Relaxed structures: ZrTe

Superlattices of ZrTe and TiTe were built with (0001) interfaces. Each has n planes of Zr and then n of Ti, and n was varied. Each stands free: its atoms and lattice relaxed, so the two kinds of layer share one in-plane lattice. The two pure crystals are given unstrained, in the same structure.

ZrTe (P-6m2), relaxed in LDA (SIESTA):
{"group": "P-6m2", "cell": {"a": 3.734, "c": 3.853}, "sites": [["Te", "1d", "1/3", "2/3", 0.5], ["Zr", "1a", 0, 0, 0]]}

ZrTiTe2 (P-6m2), 1 + 1 superlattice, relaxed in PBEsol (VASP):
{"group": "P-6m2", "cell": {"a": 3.676, "c": 7.481}, "sites": [["Te", "2i", "2/3", "1/3", 0.2373], ["Ti", "1a", 0, 0, 0], ["Zr", "1b", 0, 0, 0.5]]}

ZrTiTe2 (P-6m2), 1 + 1 superlattice, relaxed in WC (GPAW):
{"group": "P-6m2", "cell": {"a": 3.68, "c": 7.47}, "sites": [["Te", "2i", "2/3", "1/3", 0.2376], ["Ti", "1a", 0, 0, 0], ["Zr", "1b", 0, 0, 0.5]]}

ZrTiTe2 (P-6m2), 1 + 1 superlattice, relaxed in r2SCAN-L (VASP):
{"group": "P-6m2", "cell": {"a": 3.745, "c": 7.528}, "sites": [["Te", "2i", "2/3", "1/3", 0.2378], ["Ti", "1a", 0, 0, 0], ["Zr", "1b", 0, 0, 0.5]]}

ZrTiTe2 (P-6m2), 1 + 1 superlattice, relaxed in SCAN (VASP):
{"group": "P-6m2", "cell": {"a": 3.718, "c": 7.489}, "sites": [["Te", "2i", "2/3", "1/3", 0.2371], ["Ti", "1a", 0, 0, 0], ["Zr", "1b", 0, 0, 0.5]]}

ZrTiTe2 (P-6m2), 1 + 1 superlattice, relaxed in LDA (SIESTA):
{"group": "P-6m2", "cell": {"a": 3.671, "c": 7.475}, "sites": [["Te", "2i", "2/3", "1/3", 0.2371], ["Ti", "1a", 0, 0, 0], ["Zr", "1b", 0, 0, 0.5]]}

ZrTiTe2 (P-6m2), 2 + 2 superlattice, relaxed in r2SCAN (VASP):
{"group": "P-6m2", "cell": {"a": 3.745, "c": 15.024}, "sites": [["Te", "1e", "2/3", "1/3", 0], ["Te", "1f", "2/3", "1/3", 0.5], ["Te", "2i", "2/3", "1/3", 0.2386], ["Ti", "2g", 0, 0, 0.1195], ["Zr", "2g", 0, 0, 0.3695]]}

ZrTiTe2 (P-6m2), 2 + 2 superlattice, relaxed in PBEsol (VASP):
{"group": "P-6m2", "cell": {"a": 3.677, "c": 14.961}, "sites": [["Te", "1e", "2/3", "1/3", 0], ["Te", "1f", "2/3", "1/3", 0.5], ["Te", "2i", "2/3", "1/3", 0.238], ["Ti", "2g", 0, 0, 0.1194], ["Zr", "2g", 0, 0, 0.3693]]}

ZrTiTe2 (P-6m2), 3 + 3 superlattice, relaxed in r2SCAN (VASP):
{"group": "P-6m2", "cell": {"a": 3.743, "c": 22.557}, "sites": [["Te", "2i", "2/3", "1/3", 0.0797], ["Te", "2i", "2/3", "1/3", 0.2388], ["Te", "2i", "2/3", "1/3", 0.4131], ["Ti", "1a", 0, 0, 0], ["Ti", "2g", 0, 0, 0.1594], ["Zr", "1b", 0, 0, 0.5], ["Zr", "2g", 0, 0, 0.3261]]}

ZrTiTe2 (P-6m2), 3 + 3 superlattice, relaxed in PBEsol (VASP):
{"group": "P-6m2", "cell": {"a": 3.675, "c": 22.463}, "sites": [["Te", "2i", "2/3", "1/3", 0.0796], ["Te", "2i", "2/3", "1/3", 0.2383], ["Te", "2i", "2/3", "1/3", 0.4129], ["Ti", "1a", 0, 0, 0], ["Ti", "2g", 0, 0, 0.1592], ["Zr", "1b", 0, 0, 0.5], ["Zr", "2g", 0, 0, 0.3258]]}

ZrTiTe2 (P-6m2), 4 + 4 superlattice, relaxed in r2SCAN (VASP):
{"group": "P-6m2", "cell": {"a": 3.747, "c": 30.029}, "sites": [["Te", "1e", "2/3", "1/3", 0], ["Te", "1f", "2/3", "1/3", 0.5], ["Te", "2i", "2/3", "1/3", 0.1196], ["Te", "2i", "2/3", "1/3", 0.2389], ["Te", "2i", "2/3", "1/3", 0.3696], ["Ti", "2g", 0, 0, 0.0598], ["Ti", "2g", 0, 0, 0.1793], ["Zr", "2g", 0, 0, 0.3043], ["Zr", "2g", 0, 0, 0.4348]]}

ZrTiTe2 (P-6m2), 4 + 4 superlattice, relaxed in PBEsol (VASP):
{"group": "P-6m2", "cell": {"a": 3.68, "c": 29.893}, "sites": [["Te", "1e", "2/3", "1/3", 0], ["Te", "1f", "2/3", "1/3", 0.5], ["Te", "2i", "2/3", "1/3", 0.1194], ["Te", "2i", "2/3", "1/3", 0.2384], ["Te", "2i", "2/3", "1/3", 0.3694], ["Ti", "2g", 0, 0, 0.0597], ["Ti", "2g", 0, 0, 0.179], ["Zr", "2g", 0, 0, 0.304], ["Zr", "2g", 0, 0, 0.4347]]}

TiTe (P-6m2), relaxed in r2SCAN-L (VASP):
{"group": "P-6m2", "cell": {"a": 3.68, "c": 3.641}, "sites": [["Te", "1d", "1/3", "2/3", 0.5], ["Ti", "1a", 0, 0, 0]]}
